Relaxed structures: TaPd

In TaPd, one Ta atom in 16 was replaced by Ca or Sb. All runs used one cell of 32 atoms, in which the atoms and the lattice relaxed.

TaPd (P4/nmm), relaxed in GAM (VASP):
{"group": "P4/nmm", "origin": 2, "cell": {"a": 3.293, "c": 6.205}, "sites": [["Pd", "2c", 0.25, 0.25, 0.6284], ["Ta", "2c", 0.25, 0.25, 0.1391]]}

Ca substituting for Ta in TaPd (P4/nmm), 1 in 16, relaxed in r2SCAN (our DFT code):
{"group": "I4mm", "cell": {"a": 9.313, "c": 12.25}, "sites": [["Ca", "2a", 0, 0, 0.9619], ["Pd", "2a", 0, 0, 0.1955], ["Pd", "2a", 0, 0, 0.6912], ["Pd", "4b", 0, 0.5, 0.1938], ["Pd", "8c", 0.2476, 0.2476, 0.1887], ["Pd", "8d", 0, 0.2497, 0.5595], ["Pd", "8d", 0, 0.2647, 0.0599], ["Ta", "2a", 0, 0, 0.4484], ["Ta", "4b", 0, 0.5, 0.4435], ["Ta", "8c", 0.2499, 0.2499, 0.9451], ["Ta", "8d", 0, 0.2491, 0.3034], ["Ta", "8d", 0, 0.2505, 0.8007]]}

Ca substituting for Ta in TaPd (P4/nmm), 1 in 16, relaxed in PBEsol (our DFT code):
{"group": "I4mm", "cell": {"a": 9.289, "c": 12.086}, "sites": [["Ca", "2a", 0, 0, 0.96], ["Pd", "2a", 0, 0, 0.1953], ["Pd", "2a", 0, 0, 0.6902], ["Pd", "4b", 0, 0.5, 0.193], ["Pd", "8c", 0.2479, 0.2479, 0.1884], ["Pd", "8d", 0, 0.2502, 0.5598], ["Pd", "8d", 0, 0.2631, 0.0605], ["Ta", "2a", 0, 0, 0.4483], ["Ta", "4b", 0, 0.5, 0.4438], ["Ta", "8c", 0.2497, 0.2497, 0.9454], ["Ta", "8d", 0, 0.2493, 0.3034], ["Ta", "8d", 0, 0.2507, 0.8007]]}

Ca substituting for Ta in TaPd (P4/nmm), 1 in 16, relaxed in GAM (VASP):
{"group": "I4mm", "cell": {"a": 9.323, "c": 12.555}, "sites": [["Ca", "2a", 0, 0, 0.9582], ["Pd", "2a", 0, 0, 0.193], ["Pd", "2a", 0, 0, 0.6877], ["Pd", "4b", 0, 0.5, 0.1919], ["Pd", "8c", 0.2487, 0.2487, 0.1883], ["Pd", "8d", 0, 0.251, 0.5609], ["Pd", "8d", 0, 0.2607, 0.061], ["Ta", "2a", 0, 0, 0.4451], ["Ta", "4b", 0, 0.5, 0.4413], ["Ta", "8c", 0.2485, 0.2485, 0.4427], ["Ta", "8d", 0, 0.2493, 0.3057], ["Ta", "8d", 0, 0.2503, 0.804]]}

Ca substituting for Ta in TaPd (P4/nmm), 1 in 16, relaxed in r2SCAN+SOC (our DFT code):
{"group": "I4mm", "cell": {"a": 9.309, "c": 12.252}, "sites": [["Ca", "2a", 0, 0, 0.9616], ["Pd", "2a", 0, 0, 0.1954], ["Pd", "2a", 0, 0, 0.6913], ["Pd", "4b", 0, 0.5, 0.1938], ["Pd", "8c", 0.2476, 0.2476, 0.1887], ["Pd", "8d", 0, 0.2497, 0.5595], ["Pd", "8d", 0, 0.2647, 0.0599], ["Ta", "2a", 0, 0, 0.4484], ["Ta", "4b", 0, 0.5, 0.4435], ["Ta", "8c", 0.25, 0.25, 0.9452], ["Ta", "8d", 0, 0.2491, 0.3033], ["Ta", "8d", 0, 0.2506, 0.8006]]}

Ca substituting for Ta in TaPd (P4/nmm), 1 in 16, relaxed in HSE06 (our DFT code):
{"group": "I4mm", "cell": {"a": 9.283, "c": 12.31}, "sites": [["Ca", "2a", 0, 0, 0.9628], ["Pd", "2a", 0, 0, 0.1952], ["Pd", "2a", 0, 0, 0.6909], ["Pd", "4b", 0, 0.5, 0.194], ["Pd", "8c", 0.2476, 0.2476, 0.1888], ["Pd", "8d", 0, 0.2497, 0.5594], ["Pd", "8d", 0, 0.2651, 0.0597], ["Ta", "2a", 0, 0, 0.4488], ["Ta", "4b", 0, 0.5, 0.4434], ["Ta", "8c", 0.25, 0.25, 0.4451], ["Ta", "8d", 0, 0.249, 0.3031], ["Ta", "8d", 0, 0.25, 0.8006]]}

Sb substituting for Ta in TaPd (P4/nmm), 1 in 16, relaxed in r2SCAN (our DFT code):
{"group": "I4mm", "cell": {"a": 9.297, "c": 12.168}, "sites": [["Pd", "2a", 0, 0, 0.1925], ["Pd", "2a", 0, 0, 0.6863], ["Pd", "4b", 0, 0.5, 0.1915], ["Pd", "8c", 0.2495, 0.2495, 0.1899], ["Pd", "8d", 0, 0.2508, 0.5595], ["Pd", "8d", 0, 0.2576, 0.0605], ["Sb", "2a", 0, 0, 0.9546], ["Ta", "2a", 0, 0, 0.4484], ["Ta", "4b", 0, 0.5, 0.4446], ["Ta", "8c", 0.2492, 0.2492, 0.9461], ["Ta", "8d", 0, 0.2495, 0.8023], ["Ta", "8d", 0, 0.2498, 0.3031]]}

Sb substituting for Ta in TaPd (P4/nmm), 1 in 16, relaxed in PBEsol (our DFT code):
{"group": "I4mm", "cell": {"a": 9.272, "c": 12.027}, "sites": [["Pd", "2a", 0, 0, 0.1924], ["Pd", "2a", 0, 0, 0.6853], ["Pd", "4b", 0, 0.5, 0.1911], ["Pd", "8c", 0.2494, 0.2494, 0.1894], ["Pd", "8d", 0, 0.251, 0.56], ["Pd", "8d", 0, 0.2573, 0.061], ["Sb", "2a", 0, 0, 0.9545], ["Ta", "2a", 0, 0, 0.4487], ["Ta", "4b", 0, 0.5, 0.4445], ["Ta", "8c", 0.2494, 0.2494, 0.9462], ["Ta", "8d", 0, 0.2495, 0.8021], ["Ta", "8d", 0, 0.2498, 0.3032]]}

Sb substituting for Ta in TaPd (P4/nmm), 1 in 16, relaxed in GAM (VASP):
{"group": "I4mm", "cell": {"a": 9.29, "c": 12.481}, "sites": [["Pd", "2a", 0, 0, 0.1912], ["Pd", "2a", 0, 0, 0.6862], ["Pd", "4b", 0, 0.5, 0.1893], ["Pd", "8c", 0.2498, 0.2498, 0.1892], ["Pd", "8d", 0, 0.2509, 0.5607], ["Pd", "8d", 0, 0.2525, 0.061], ["Sb", "2a", 0, 0, 0.9492], ["Ta", "2a", 0, 0, 0.4457], ["Ta", "4b", 0, 0.5, 0.4431], ["Ta", "8c", 0.2494, 0.2494, 0.9435], ["Ta", "8d", 0, 0.2498, 0.8054], ["Ta", "8d", 0, 0.2501, 0.306]]}

Sb substituting for Ta in TaPd (P4/nmm), 1 in 16, relaxed in r2SCAN+SOC (our DFT code):
{"group": "I4mm", "cell": {"a": 9.292, "c": 12.171}, "sites": [["Pd", "2a", 0, 0, 0.1926], ["Pd", "2a", 0, 0, 0.6862], ["Pd", "4b", 0, 0.5, 0.1914], ["Pd", "8c", 0.2495, 0.2495, 0.1899], ["Pd", "8d", 0, 0.2508, 0.5596], ["Pd", "8d", 0, 0.2575, 0.0605], ["Sb", "2a", 0, 0, 0.9544], ["Ta", "2a", 0, 0, 0.4485], ["Ta", "4b", 0, 0.5, 0.4448], ["Ta", "8c", 0.2493, 0.2493, 0.9462], ["Ta", "8d", 0, 0.2496, 0.8022], ["Ta", "8d", 0, 0.2498, 0.3031]]}

Sb substituting for Ta in TaPd (P4/nmm), 1 in 16, relaxed in HSE06 (our DFT code):
{"group": "I4mm", "cell": {"a": 9.272, "c": 12.195}, "sites": [["Pd", "2a", 0, 0, 0.1926], ["Pd", "2a", 0, 0, 0.6868], ["Pd", "4b", 0, 0.5, 0.1911], ["Pd", "8c", 0.2497, 0.2497, 0.1899], ["Pd", "8d", 0, 0.2506, 0.5596], ["Pd", "8d", 0, 0.2562, 0.0603], ["Sb", "2a", 0, 0, 0.955], ["Ta", "2a", 0, 0, 0.4487], ["Ta", "4b", 0, 0.5, 0.4452], ["Ta", "8c", 0.2492, 0.2492, 0.9464], ["Ta", "8d", 0, 0.2495, 0.8021], ["Ta", "8d", 0, 0.25, 0.3028]]}
